Cubic Eu4Sc7Ru4 from first principles

The starting structure is that of Sc11Os4 (Fm-3m), with the Sc on one of its sites replaced by Eu, and Os replaced by Ru.

Method
VASP relaxed the atoms and the lattice in PBE+U, with PBE PAW potentials (Sc_sv, Ru_pv, Eu), a 520 eV cutoff, Gaussian smearing of 0.1 eV, U = 6 eV on Eu f and 3×3×3 k-points along the computed cell's own vectors. The spins are collinear and spin–orbit coupling is left out, so no moment has an orbital part. An atom's moment is the part within a sphere round it, so the atoms' moments needn't add up to the cell's. In a test, a search of spin orders like the one below ended with antiparallel spins for three in four known antiferromagnets, and with parallel ones for seven in eight ferromagnets.

Computing times, on virtual CPUs of a shared server
Method | k-points | Work | Runs | Total CPU time
PBE+U (VASP) | 3×3×3 | 1 cell of 30 atoms, relaxed | 5 | 32 h
A total includes any relaxation, mostly from another method's geometry, and further runs for band edges, spin states, other properties or references, whose cells and meshes can differ.

A machine-learned potential finds that the relaxed structure, once disturbed, distorts and gains about 21 meV per atom or more. The PBE+U formation energy is against the pure elements, each relaxed by the same method, and has no fitted corrections. In a test on known compounds, such values lay typically 0.05 eV per atom from measured enthalpies, and over 0.18 in one case of ten.

Structure
The crystal is cubic (Fm-3m). Its 30-atom cell in JSON:
{"lattice_angstrom": [[0.0, 6.9732, 6.9732], [6.9732, 0.0, 6.9732], [6.9732, 6.9732, 0.0]], "species": ["Sc", "Sc", "Sc", "Sc", "Sc", "Sc", "Sc", "Sc", "Sc", "Sc", "Sc", "Sc", "Sc", "Sc", "Ru", "Ru", "Ru", "Ru", "Ru", "Ru", "Ru", "Ru", "Eu", "Eu", "Eu", "Eu", "Eu", "Eu", "Eu", "Eu"], "fractional": [[0.2008, 0.7992, 0.2008], [0.2008, 0.7992, 0.7992], [0.7992, 0.2008, 0.2008], [0.7992, 0.7992, 0.2008], [0.2008, 0.2008, 0.7992], [0.7992, 0.2008, 0.7992], [0.3866, 0.3866, 0.3866], [0.1598, 0.6134, 0.6134], [0.6134, 0.1598, 0.6134], [0.6134, 0.6134, 0.1598], [0.3866, 0.8402, 0.3866], [0.3866, 0.3866, 0.8402], [0.8402, 0.3866, 0.3866], [0.6134, 0.6134, 0.6134], [0.5, 0.5, 0.0], [0.0, 0.0, 0.5], [0.5, 0.0, 0.5], [0.0, 0.5, 0.5], [0.5, 0.0, 0.0], [0.0, 0.5, 0.0], [0.5, 0.5, 0.5], [0.0, 0.0, 0.0], [0.8456, 0.8456, 0.8456], [0.5367, 0.1544, 0.1544], [0.1544, 0.1544, 0.5367], [0.1544, 0.5367, 0.1544], [0.8456, 0.8456, 0.4633], [0.8456, 0.4633, 0.8456], [0.4633, 0.8456, 0.8456], [0.1544, 0.1544, 0.1544]]}

Spin moments in μB, in the same order of atoms:
PBE+U: 0.12 0.12 0.12 0.12 0.12 0.12 0.03 0.03 0.03 0.03 0.03 0.03 0.03 0.03 −0.26 −0.26 −0.26 −0.26 −0.26 −0.26 0.00 −0.07 6.72 6.72 6.72 6.72 6.72 6.72 6.72 6.72

Results
Net spin moment of the 30-atom cell: PBE+U gives 57.14 μB
Formation energy: PBE+U gives 0.048 eV/atom
Volume: PBE+U gives 22.60 Å³ per atom

In PBE+U the state given has parallel spins, and no gap or one of under 0.1 eV. Its spins started with sizes of 7 μB on Eu. The crystal was first relaxed from a start with parallel spins, and two other patterns of signs were then tried at that geometry. The first state is the one given. The nearest other had antiparallel spins that cancel, and lay 3 meV per atom of Eu above it. So small a difference leaves the true order open. The relaxation kept the symmetry of the atoms and their starting spins. Any distortions of under 0.02 Å were then averaged out.

As the formation energy is positive, the crystal is unstable against its elements in this method.